Relaxed structures: Al2NP

In Al2NP, one N atom in 16 was replaced by C, O or As. All runs used one cell of 64 atoms, in which the atoms and the lattice relaxed.

Al2NP (Pmc21), relaxed in HSE12:
{"group": "Pmc2_1", "cell": {"a": 3.461, "b": 6.029, "c": 5.608}, "sites": [["Al", "2a", 0, 0.3734, 0.0406], ["Al", "2b", 0.5, 0.21, 0.4608], ["N", "2a", 0, 0.3487, 0.3795], ["P", "2b", 0.5, 0.1729, 0.8791]]}

C substituting for N in Al2NP (Pmc21), 1 in 16, relaxed in r2SCAN:
64
Lattice="-6.8665 -6.1023 -5.6421 6.8665 6.1093 -5.6497 6.8665 -6.1023 -5.6421" pbc="T T T"
Al 6.867 -3.819 -14.335
Al 5.143 -7.381 -13.902
N 3.423 -8.242 -13.421
P 5.149 -5.08 -13.374
Al 3.417 -8.386 -11.512
Al 3.447 -2.28 -11.522
Al 6.867 -2.272 -11.503
Al 10.286 -2.28 -11.522
Al 1.725 -4.79 -11.075
Al 5.151 -4.822 -11.038
C 0 -10.071 -10.613
P 1.717 -7.087 -10.603
P 5.152 -7.149 -10.597
N 3.441 -3.952 -10.604
N 6.867 -3.954 -10.591
N 0 -3.947 -10.611
P 1.737 -1.041 -10.614
P 5.15 -1.018 -10.603
P 8.583 -1.018 -10.603
P 11.996 -1.041 -10.614
Al 0 -3.815 -8.704
Al 3.432 -3.817 -8.699
Al 6.867 -3.826 -8.676
Al 3.409 2.28 -8.708
Al 6.867 2.295 -8.704
Al 10.324 2.28 -8.708
Al -1.702 -7.387 -8.256
Al 1.702 -7.387 -8.256
Al 1.723 -1.279 -8.26
Al 5.155 -1.277 -8.258
Al 8.578 -1.277 -8.258
Al 5.141 -7.402 -8.249
N -3.417 -8.25 -7.785
N 3.417 -8.25 -7.785
N 0 -8.235 -7.754
P -1.713 -5.063 -7.783
P 1.713 -5.063 -7.783
P 5.132 -5.088 -7.811
N 0 -2.136 -7.792
N 3.443 -2.14 -7.779
N 6.866 -2.12 -7.808
P 5.145 1.045 -7.786
P 8.588 1.045 -7.786
P 1.718 1.023 -7.732
Al 0 -2.291 -5.888
Al 3.45 -2.284 -5.869
Al 6.867 -2.273 -5.884
Al 6.867 3.842 -5.869
Al -5.157 -4.818 -5.447
Al -1.717 -4.813 -5.431
Al 1.717 -4.813 -5.431
Al 5.157 -4.818 -5.447
Al 1.715 1.28 -5.395
Al 5.142 1.312 -5.433
N -3.418 -3.964 -4.965
N 0 -3.962 -4.963
N 3.418 -3.964 -4.965
P 1.714 -1.046 -4.955
P 5.149 -0.984 -4.961
N 3.425 2.15 -4.962
Al 3.435 2.285 -3.057
Al 1.726 -1.3 -2.607
P 1.735 1.014 -2.169
N 0 -2.141 -2.134

C substituting for N in Al2NP (Pmc21), 1 in 16, relaxed in r2SCAN+D3(BJ)-ATM:
64
Lattice="-6.8427 -6.0841 -5.6303 6.8427 6.0828 -5.6289 6.8427 -6.0841 -5.6303" pbc="T T T"
Al 6.843 -3.817 -14.297
Al 5.126 -7.358 -13.866
N 3.412 -8.22 -13.393
P 5.13 -5.068 -13.337
Al 3.405 -8.36 -11.487
Al 3.434 -2.279 -11.493
Al 6.843 -2.273 -11.471
Al 10.251 -2.279 -11.493
Al 1.719 -4.784 -11.047
Al 5.132 -4.817 -11.008
C 0 -10.043 -10.589
P 1.712 -7.071 -10.578
P 5.134 -7.134 -10.571
N 0 -3.942 -10.583
N 3.429 -3.945 -10.576
N 6.843 -3.95 -10.56
P 1.732 -1.045 -10.582
P 5.131 -1.024 -10.571
P 8.554 -1.024 -10.571
P 11.954 -1.045 -10.582
Al 0 -3.809 -8.681
Al 3.419 -3.811 -8.676
Al 6.843 -3.819 -8.65
Al 3.397 2.264 -8.682
Al 6.843 2.278 -8.678
Al 10.289 2.264 -8.682
Al -1.695 -7.364 -8.24
Al 1.695 -7.364 -8.24
Al 5.123 -7.379 -8.233
Al 1.717 -1.274 -8.236
Al 5.137 -1.274 -8.234
Al 8.548 -1.274 -8.234
N -3.405 -8.226 -7.772
N 3.405 -8.226 -7.772
P -1.707 -5.052 -7.759
P 1.707 -5.052 -7.759
P 5.113 -5.077 -7.79
N 0 -2.134 -7.775
N 3.431 -2.136 -7.763
N 6.843 -2.117 -7.787
P 5.128 1.038 -7.76
P 8.558 1.038 -7.76
N 0 -8.211 -7.738
P 1.712 1.016 -7.706
Al 0 -2.283 -5.874
Al 3.438 -2.276 -5.857
Al 6.843 -2.267 -5.868
Al 6.843 3.825 -5.851
Al -5.139 -4.805 -5.435
Al -1.711 -4.801 -5.417
Al 1.711 -4.801 -5.417
Al 5.139 -4.805 -5.435
Al 1.71 1.267 -5.377
Al 5.124 1.3 -5.416
N -3.407 -3.952 -4.955
N 0 -3.951 -4.952
N 3.407 -3.952 -4.955
P 1.708 -1.05 -4.94
P 5.131 -0.987 -4.948
N 3.414 2.14 -4.946
Al 3.424 2.273 -3.045
Al 1.72 -1.295 -2.603
P 1.73 1.007 -2.16
N 0 -2.136 -2.131

C substituting for N in Al2NP (Pmc21), 1 in 16, relaxed in HSE06:
64
Lattice="-6.8591 -6.0924 -5.643 6.8591 6.0912 -5.6417 6.8591 -6.0924 -5.643" pbc="T T T"
Al 6.859 -3.817 -14.33
Al 5.139 -7.37 -13.897
N 3.42 -8.231 -13.423
P 5.143 -5.072 -13.365
Al 3.412 -8.376 -11.516
Al 3.442 -2.285 -11.522
Al 6.859 -2.278 -11.497
Al 10.276 -2.285 -11.522
Al 1.723 -4.79 -11.069
Al 5.145 -4.822 -11.03
C 0 -10.057 -10.613
P 1.715 -7.082 -10.601
P 5.146 -7.146 -10.594
N 6.859 -3.955 -10.584
N 0 -3.947 -10.608
N 3.437 -3.95 -10.6
P 1.736 -1.051 -10.606
P 11.983 -1.051 -10.606
P 5.142 -1.028 -10.596
P 8.576 -1.028 -10.596
Al 0 -3.811 -8.704
Al 3.428 -3.813 -8.698
Al 6.859 -3.822 -8.672
Al 3.405 2.27 -8.704
Al 6.859 2.284 -8.701
Al 10.313 2.27 -8.704
Al -1.698 -7.373 -8.256
Al 1.698 -7.373 -8.256
Al 1.72 -1.277 -8.254
Al 5.149 -1.277 -8.252
Al 8.569 -1.277 -8.252
Al 5.135 -7.389 -8.249
N -3.412 -8.237 -7.789
N 0 -8.222 -7.753
N 3.412 -8.237 -7.789
P -1.71 -5.054 -7.777
P 1.71 -5.054 -7.777
P 5.125 -5.081 -7.808
N 0 -2.138 -7.791
N 3.439 -2.139 -7.78
N 6.859 -2.12 -7.805
P 5.14 1.041 -7.776
P 8.579 1.041 -7.776
P 1.716 1.02 -7.722
Al 0 -2.291 -5.889
Al 3.447 -2.283 -5.873
Al 6.859 -2.273 -5.885
Al 6.859 3.828 -5.866
Al -5.151 -4.813 -5.447
Al -1.715 -4.808 -5.428
Al 1.715 -4.808 -5.428
Al 5.151 -4.813 -5.447
Al 1.714 1.27 -5.387
Al 5.136 1.303 -5.426
N -3.415 -3.958 -4.966
N 0 -3.958 -4.964
N 3.415 -3.958 -4.966
P 1.713 -1.053 -4.951
P 5.144 -0.99 -4.958
N 3.422 2.143 -4.957
Al 3.431 2.28 -3.055
Al 1.724 -1.297 -2.606
P 1.734 1.011 -2.165
N 0 -2.139 -2.136

O substituting for N in Al2NP (Pmc21), 1 in 16, relaxed in r2SCAN:
64
Lattice="-6.9885 -6.0342 -5.6114 6.9885 6.0342 -5.6114 6.9885 -6.0342 -5.6114" pbc="T T T"
Al 6.988 -3.786 -14.237
Al 5.245 -7.307 -13.802
N 3.503 -8.134 -13.354
P 5.232 -4.978 -13.385
Al 3.516 -8.282 -11.451
Al 6.988 -2.249 -11.453
Al 3.49 -2.251 -11.448
Al 10.487 -2.251 -11.448
Al 1.747 -4.772 -10.986
Al 5.243 -4.759 -11.016
N 6.988 -3.937 -10.558
O 0 -9.933 -10.53
P 1.747 -7.116 -10.547
P 5.246 -7.065 -10.544
N 0 -3.929 -10.549
N 3.502 -3.937 -10.548
P 5.242 -1.055 -10.548
P 8.735 -1.055 -10.548
P 1.741 -1.049 -10.54
P 12.236 -1.049 -10.54
Al 6.988 -3.776 -8.653
Al 0 -3.79 -8.644
Al 3.497 -3.786 -8.643
Al 3.53 2.258 -8.636
Al 6.988 2.251 -8.638
Al 10.447 2.258 -8.636
Al -1.755 -7.308 -8.192
Al 1.755 -7.308 -8.192
Al 5.246 -7.292 -8.191
Al 1.743 -1.273 -8.191
Al 5.233 -1.27 -8.195
Al 8.744 -1.27 -8.195
N 0 -8.138 -7.754
P -1.747 -4.992 -7.753
P 1.747 -4.992 -7.753
P 1.756 1.057 -7.774
N -3.504 -8.127 -7.742
N 3.504 -8.127 -7.742
P 5.253 -4.972 -7.721
N 0 -2.103 -7.741
N 3.486 -2.099 -7.743
N 6.988 -2.098 -7.748
P 5.251 1.038 -7.725
P 8.726 1.038 -7.725
Al 6.988 -2.238 -5.859
Al 0 -2.24 -5.833
Al 3.472 -2.248 -5.839
Al 6.988 3.784 -5.847
Al -5.084 -4.79 -5.382
Al -1.704 -4.774 -5.4
Al 1.704 -4.774 -5.4
Al 5.084 -4.79 -5.382
Al 1.745 1.275 -5.405
Al 5.241 1.262 -5.374
N -3.413 -3.931 -4.932
N 0 -3.929 -4.936
N 3.413 -3.931 -4.932
P 5.242 -1.082 -4.936
P 1.742 -1.03 -4.933
N 3.486 2.097 -4.937
Al 3.491 2.248 -3.031
Al 1.742 -1.257 -2.58
N 0 -2.09 -2.138
P 1.736 1.062 -2.11

O substituting for N in Al2NP (Pmc21), 1 in 16, relaxed in PBEsol:
64
Lattice="-7.0038 -6.019 -5.606 7.0038 6.0181 -5.6049 7.0038 -6.019 -5.606" pbc="T T T"
Al 7.004 -3.769 -14.223
Al 5.255 -7.297 -13.78
P 5.24 -4.964 -13.376
N 3.509 -8.105 -13.346
Al 3.526 -8.266 -11.446
Al 3.496 -2.253 -11.442
Al 7.004 -2.252 -11.444
Al 10.511 -2.253 -11.442
Al 1.751 -4.757 -10.964
Al 5.255 -4.742 -11.001
N 7.004 -3.94 -10.551
O 0 -9.928 -10.521
P 1.753 -7.104 -10.537
P 5.256 -7.047 -10.536
N 0 -3.93 -10.537
N 3.51 -3.938 -10.542
P 5.252 -1.056 -10.539
P 8.755 -1.056 -10.539
P 1.744 -1.049 -10.532
P 12.264 -1.049 -10.532
Al 7.004 -3.758 -8.651
Al 0 -3.773 -8.636
Al 3.507 -3.771 -8.639
Al 3.542 2.26 -8.634
Al 7.004 2.251 -8.635
Al 10.465 2.26 -8.634
Al -1.76 -7.301 -8.175
Al 1.76 -7.301 -8.175
Al 5.26 -7.277 -8.175
Al 1.748 -1.278 -8.174
Al 5.246 -1.271 -8.177
Al 8.761 -1.271 -8.177
P 1.764 1.055 -7.77
N -3.516 -8.096 -7.738
N 0 -8.107 -7.745
N 3.516 -8.096 -7.738
P -1.753 -4.982 -7.747
P 1.753 -4.982 -7.747
P 5.265 -4.956 -7.711
N 0 -2.087 -7.734
N 3.495 -2.086 -7.74
N 7.004 -2.085 -7.742
P 5.263 1.04 -7.714
P 8.745 1.04 -7.714
Al 7.004 -2.244 -5.857
Al 0 -2.24 -5.83
Al 3.478 -2.247 -5.84
Al 7.004 3.763 -5.845
Al -5.105 -4.765 -5.363
Al -1.708 -4.758 -5.387
Al 1.708 -4.758 -5.387
Al 5.105 -4.765 -5.363
Al 1.749 1.277 -5.395
Al 5.253 1.263 -5.358
N -3.42 -3.926 -4.931
N 0 -3.928 -4.935
N 3.42 -3.926 -4.931
P 5.25 -1.085 -4.931
P 1.748 -1.028 -4.93
N 3.494 2.081 -4.936
Al 3.497 2.248 -3.033
Al 1.744 -1.258 -2.569
N 0 -2.078 -2.137
P 1.739 1.063 -2.105

O substituting for N in Al2NP (Pmc21), 1 in 16, relaxed in r2SCAN+D3(BJ)-ATM:
64
Lattice="-6.9654 -6.0171 -5.603 6.9654 6.0114 -5.5968 6.9654 -6.0171 -5.603" pbc="T T T"
Al 6.965 -3.78 -14.204
Al 5.226 -7.29 -13.779
P 5.213 -4.971 -13.362
N 3.488 -8.112 -13.333
Al 3.506 -8.26 -11.434
Al 3.479 -2.25 -11.427
Al 10.451 -2.25 -11.427
Al 6.965 -2.248 -11.43
Al 1.74 -4.765 -10.965
Al 5.226 -4.749 -10.998
O 0 -9.911 -10.508
P 1.745 -7.099 -10.527
P 5.227 -7.044 -10.529
N 0 -3.924 -10.525
N 3.49 -3.933 -10.529
N 6.965 -3.932 -10.536
P 5.226 -1.053 -10.529
P 8.705 -1.053 -10.529
P 1.735 -1.049 -10.522
P 12.196 -1.049 -10.522
Al 0 -3.78 -8.626
Al 3.488 -3.778 -8.628
Al 6.965 -3.768 -8.636
Al 3.52 2.246 -8.619
Al 6.965 2.239 -8.619
Al 10.411 2.246 -8.619
Al -1.75 -7.289 -8.179
Al 1.75 -7.289 -8.179
Al 5.23 -7.271 -8.183
Al 1.74 -1.273 -8.176
Al 5.217 -1.266 -8.181
Al 8.713 -1.266 -8.181
P 1.753 1.046 -7.759
N -3.495 -8.103 -7.731
N 0 -8.112 -7.74
N 3.495 -8.103 -7.731
P -1.745 -4.983 -7.738
P 1.745 -4.983 -7.738
P 5.235 -4.963 -7.702
N 0 -2.096 -7.726
N 3.477 -2.095 -7.73
N 6.965 -2.095 -7.731
P 5.233 1.032 -7.705
P 8.698 1.032 -7.705
Al 0 -2.235 -5.823
Al 3.459 -2.243 -5.831
Al 6.965 -2.235 -5.847
Al 6.965 3.766 -5.832
Al -5.073 -4.775 -5.371
Al -1.7 -4.759 -5.391
Al 1.7 -4.759 -5.391
Al 5.073 -4.775 -5.371
Al 1.739 1.268 -5.395
Al 5.225 1.252 -5.362
N -3.405 -3.92 -4.925
N 0 -3.921 -4.928
N 3.405 -3.92 -4.925
P 5.22 -1.082 -4.924
P 1.738 -1.027 -4.926
N 3.476 2.085 -4.926
Al 3.478 2.239 -3.025
Al 1.735 -1.254 -2.58
N 0 -2.084 -2.133
P 1.73 1.054 -2.099

O substituting for N in Al2NP (Pmc21), 1 in 16, relaxed in HSE06:
64
Lattice="-6.9863 -6.0228 -5.609 6.9863 6.0222 -5.6085 6.9863 -6.0228 -5.609" pbc="T T T"
Al 6.986 -3.773 -14.228
Al 5.242 -7.298 -13.793
P 5.23 -4.97 -13.378
N 3.499 -8.119 -13.35
Al 3.513 -8.266 -11.45
Al 3.487 -2.25 -11.446
Al 6.986 -2.25 -11.445
Al 10.486 -2.25 -11.446
Al 1.745 -4.76 -10.981
Al 5.241 -4.747 -11.01
O 0 -9.916 -10.518
P 1.748 -7.101 -10.54
P 5.243 -7.051 -10.542
N 0 -3.923 -10.542
N 3.499 -3.931 -10.545
N 6.986 -3.933 -10.548
P 5.238 -1.052 -10.545
P 8.734 -1.052 -10.545
P 1.74 -1.047 -10.536
P 12.233 -1.047 -10.536
Al 0 -3.779 -8.64
Al 3.494 -3.778 -8.643
Al 6.986 -3.767 -8.649
Al 6.986 2.247 -8.636
Al 3.526 2.256 -8.636
Al 10.446 2.256 -8.636
Al -1.756 -7.3 -8.185
Al 1.756 -7.3 -8.185
Al 5.246 -7.282 -8.189
Al 1.744 -1.276 -8.184
Al 5.233 -1.27 -8.191
Al 8.74 -1.27 -8.191
P 1.756 1.053 -7.769
N -3.507 -8.112 -7.739
N 0 -8.119 -7.744
N 3.507 -8.112 -7.739
P -1.746 -4.986 -7.747
P 1.746 -4.986 -7.747
P 5.248 -4.963 -7.722
N 0 -2.096 -7.736
N 3.487 -2.096 -7.741
N 6.986 -2.097 -7.738
P 5.248 1.038 -7.723
P 8.725 1.038 -7.723
Al 6.986 -2.237 -5.854
Al 0 -2.238 -5.831
Al 3.473 -2.243 -5.841
Al 6.986 3.773 -5.846
Al -5.085 -4.776 -5.383
Al -1.705 -4.761 -5.393
Al 1.705 -4.761 -5.393
Al 5.085 -4.776 -5.383
Al 1.745 1.275 -5.401
Al 5.241 1.262 -5.372
N -3.417 -3.921 -4.931
N 0 -3.922 -4.933
N 3.417 -3.921 -4.931
P 5.238 -1.078 -4.931
P 1.743 -1.028 -4.933
N 3.487 2.092 -4.936
Al 3.493 2.245 -3.034
Al 1.74 -1.259 -2.58
N 0 -2.09 -2.134
P 1.738 1.06 -2.113

As substituting for N in Al2NP (Pmc21), 1 in 16, relaxed in r2SCAN:
64
Lattice="-6.9964 -6.0974 -5.6788 6.9964 6.0863 -5.6668 6.9964 -6.0974 -5.6788" pbc="T T T"
Al 5.247 -7.381 -13.964
Al 6.996 -3.868 -14.029
N 3.486 -8.232 -13.507
P 5.178 -5.088 -13.395
Al 3.496 -8.364 -11.585
Al 3.525 -2.323 -11.597
Al 10.468 -2.323 -11.597
Al 6.996 -2.243 -11.467
Al 5.238 -4.851 -11.052
Al 1.769 -4.787 -11.135
As 0 -10.152 -10.692
P 5.258 -7.19 -10.667
P 1.793 -7.077 -10.654
N 0 -3.959 -10.672
N 3.516 -3.974 -10.655
P 1.792 -1.144 -10.661
P 12.201 -1.144 -10.661
P 5.218 -1.032 -10.672
P 8.775 -1.032 -10.672
N 6.996 -3.968 -10.612
Al 0 -3.823 -8.758
Al 3.481 -3.82 -8.752
Al 6.996 -3.807 -8.683
Al 3.49 2.255 -8.742
Al 6.996 2.267 -8.732
Al 10.502 2.255 -8.742
Al -1.726 -7.369 -8.293
Al 1.726 -7.369 -8.293
Al 5.237 -7.417 -8.33
Al 1.75 -1.284 -8.285
Al 5.219 -1.244 -8.34
Al 8.773 -1.244 -8.34
P 5.211 -5.091 -7.922
N 6.996 -2.043 -7.915
N -3.473 -8.235 -7.847
N 3.473 -8.235 -7.847
P -1.739 -5.036 -7.831
P 1.739 -5.036 -7.831
N 0 -2.134 -7.841
N 3.51 -2.135 -7.828
P 5.248 1.068 -7.819
P 8.745 1.068 -7.819
N 0 -8.182 -7.711
P 1.818 1.009 -7.716
Al 6.996 -1.947 -6.023
Al 0 -2.278 -5.921
Al 3.501 -2.266 -5.906
Al 6.996 3.825 -5.911
Al -4.891 -4.999 -5.609
Al 4.891 -4.999 -5.609
Al -1.681 -4.803 -5.48
Al 1.681 -4.803 -5.48
Al 5.227 1.311 -5.456
Al 1.759 1.246 -5.373
N -3.388 -3.976 -5.006
N 0 -3.963 -4.99
N 3.388 -3.976 -5.006
P 1.738 -1.093 -4.988
P 5.203 -0.979 -4.976
N 3.481 2.124 -4.976
Al 3.516 2.278 -3.073
Al 1.76 -1.319 -2.651
N 0 -2.127 -2.157
P 1.785 1.007 -2.243

As substituting for N in Al2NP (Pmc21), 1 in 16, relaxed in PBEsol:
64
Lattice="-6.9972 -6.0964 -5.6781 6.9972 6.0725 -5.6525 6.9972 -6.0964 -5.6781" pbc="T T T"
Al 6.997 -3.881 -14.013
Al 5.245 -7.396 -13.939
N 3.484 -8.233 -13.5
P 5.173 -5.1 -13.373
Al 3.492 -8.368 -11.584
Al 3.526 -2.342 -11.596
Al 10.468 -2.342 -11.596
Al 6.997 -2.252 -11.451
Al 1.771 -4.783 -11.112
Al 5.244 -4.853 -11.023
As 0 -10.164 -10.701
P 5.26 -7.196 -10.669
N 0 -3.971 -10.666
P 5.208 -1.039 -10.664
P 8.786 -1.039 -10.664
P 1.796 -7.08 -10.644
N 3.521 -3.985 -10.648
N 6.997 -3.975 -10.597
P 1.791 -1.168 -10.645
P 12.204 -1.168 -10.645
Al 0 -3.822 -8.756
Al 3.479 -3.816 -8.749
Al 6.997 -3.802 -8.67
Al 3.485 2.248 -8.737
Al 10.509 2.248 -8.737
Al 6.997 2.261 -8.725
Al -1.722 -7.377 -8.278
Al 1.722 -7.377 -8.278
Al 5.236 -7.43 -8.322
Al 1.752 -1.3 -8.261
Al 5.218 -1.251 -8.323
Al 8.776 -1.251 -8.323
N -3.471 -8.23 -7.854
N 3.471 -8.23 -7.854
P 5.212 -5.097 -7.928
N 6.997 -2.036 -7.915
P -1.739 -5.038 -7.827
P 1.739 -5.038 -7.827
N 0 -2.137 -7.84
N 3.513 -2.137 -7.822
P 5.246 1.064 -7.804
P 8.749 1.064 -7.804
N 0 -8.178 -7.707
P 1.824 0.996 -7.695
Al 6.997 -1.943 -6.021
Al 0 -2.288 -5.925
Al 3.505 -2.271 -5.906
Al 6.997 3.807 -5.907
Al -4.875 -5.007 -5.61
Al 4.875 -5.007 -5.61
Al -1.68 -4.793 -5.471
Al 1.68 -4.793 -5.471
Al 5.227 1.313 -5.434
Al 1.753 1.243 -5.345
N -3.384 -3.974 -5.006
N 0 -3.964 -4.989
N 3.384 -3.974 -5.006
P 1.738 -1.099 -4.991
P 5.201 -0.983 -4.966
N 3.476 2.111 -4.97
Al 3.518 2.28 -3.071
Al 1.761 -1.333 -2.644
N 0 -2.123 -2.161
P 1.785 0.999 -2.25

As substituting for N in Al2NP (Pmc21), 1 in 16, relaxed in r2SCAN+D3(BJ)-ATM:
64
Lattice="-6.9795 -6.0796 -5.6639 6.9795 6.0651 -5.6483 6.9795 -6.0796 -5.6639" pbc="T T T"
Al 6.979 -3.863 -13.987
Al 5.233 -7.366 -13.923
N 3.479 -8.21 -13.465
P 5.164 -5.08 -13.354
Al 3.487 -8.338 -11.55
Al 3.517 -2.32 -11.567
Al 10.442 -2.32 -11.567
Al 6.979 -2.233 -11.431
Al 1.765 -4.772 -11.101
Al 5.228 -4.838 -11.016
As 0 -10.127 -10.669
P 5.247 -7.169 -10.645
P 1.789 -7.058 -10.622
N 0 -3.954 -10.644
N 3.509 -3.966 -10.625
N 6.979 -3.954 -10.581
P 1.786 -1.153 -10.631
P 12.173 -1.153 -10.631
P 5.199 -1.031 -10.642
P 8.76 -1.031 -10.642
Al 0 -3.814 -8.735
Al 3.47 -3.808 -8.727
Al 6.979 -3.793 -8.657
Al 3.479 2.246 -8.717
Al 10.48 2.246 -8.717
Al 6.979 2.259 -8.709
Al -1.72 -7.352 -8.266
Al 1.72 -7.352 -8.266
Al 5.225 -7.397 -8.307
Al 1.747 -1.286 -8.259
Al 5.203 -1.242 -8.312
Al 8.756 -1.242 -8.312
P 5.2 -5.076 -7.906
N 6.979 -2.031 -7.895
N -3.466 -8.208 -7.829
N 3.466 -8.208 -7.829
P -1.733 -5.024 -7.813
P 1.733 -5.024 -7.813
N 0 -2.128 -7.821
N 3.501 -2.13 -7.801
P 5.234 1.066 -7.796
P 8.725 1.066 -7.796
N 0 -8.16 -7.687
P 1.816 1 -7.69
Al 6.979 -1.935 -6.007
Al 0 -2.272 -5.906
Al 3.493 -2.259 -5.886
Al 6.979 3.808 -5.893
Al -4.871 -4.991 -5.596
Al 4.871 -4.991 -5.596
Al -1.677 -4.788 -5.464
Al 1.677 -4.788 -5.464
Al 1.751 1.241 -5.352
Al 5.214 1.307 -5.437
N -3.378 -3.964 -4.992
N 0 -3.952 -4.978
N 3.378 -3.964 -4.992
P 1.732 -1.089 -4.981
P 5.19 -0.978 -4.958
N 3.471 2.114 -4.961
Al 3.509 2.272 -3.064
Al 1.754 -1.318 -2.643
N 0 -2.12 -2.151
P 1.78 1.004 -2.243

As substituting for N in Al2NP (Pmc21), 1 in 16, relaxed in HSE12:
64
Lattice="-6.9828 -6.0797 -5.6666 6.9828 6.0646 -5.6503 6.9828 -6.0797 -5.6666" pbc="T T T"
Al 6.983 -3.859 -13.99
Al 5.235 -7.369 -13.927
N 3.479 -8.21 -13.472
P 5.166 -5.077 -13.358
Al 3.488 -8.342 -11.56
Al 3.52 -2.326 -11.576
Al 10.446 -2.326 -11.576
Al 6.983 -2.237 -11.433
Al 1.766 -4.772 -11.102
Al 5.23 -4.838 -11.019
As 0 -10.126 -10.674
P 5.248 -7.172 -10.649
P 1.79 -7.06 -10.627
N 0 -3.951 -10.648
N 3.512 -3.966 -10.63
N 6.983 -3.957 -10.584
P 1.789 -1.159 -10.636
P 12.176 -1.159 -10.636
P 5.2 -1.033 -10.647
P 8.766 -1.033 -10.647
Al 0 -3.809 -8.741
Al 3.472 -3.805 -8.734
Al 6.983 -3.792 -8.661
Al 3.481 2.249 -8.725
Al 10.484 2.249 -8.725
Al 6.983 2.262 -8.715
Al -1.719 -7.352 -8.268
Al 1.719 -7.352 -8.268
Al 5.227 -7.399 -8.309
Al 1.748 -1.289 -8.261
Al 5.207 -1.243 -8.315
Al 8.759 -1.243 -8.315
P 5.2 -5.074 -7.906
N 6.983 -2.032 -7.899
N -3.466 -8.21 -7.834
N 3.466 -8.21 -7.834
P -1.734 -5.02 -7.817
P 1.734 -5.02 -7.817
N 0 -2.128 -7.824
N 3.504 -2.131 -7.806
P 5.236 1.069 -7.798
P 8.73 1.069 -7.798
N 0 -8.16 -7.686
P 1.817 1.003 -7.692
Al 6.983 -1.936 -6.013
Al 0 -2.275 -5.912
Al 3.495 -2.263 -5.893
Al 6.983 3.805 -5.9
Al -4.87 -4.991 -5.595
Al 4.87 -4.991 -5.595
Al -1.677 -4.785 -5.466
Al 1.677 -4.785 -5.466
Al 1.753 1.242 -5.353
Al 5.216 1.308 -5.435
N -3.378 -3.964 -4.995
N 0 -3.951 -4.981
N 3.378 -3.964 -4.995
P 1.735 -1.092 -4.983
P 5.192 -0.98 -4.961
N 3.471 2.114 -4.963
Al 3.51 2.275 -3.068
Al 1.756 -1.319 -2.642
N 0 -2.122 -2.153
P 1.783 1.006 -2.24
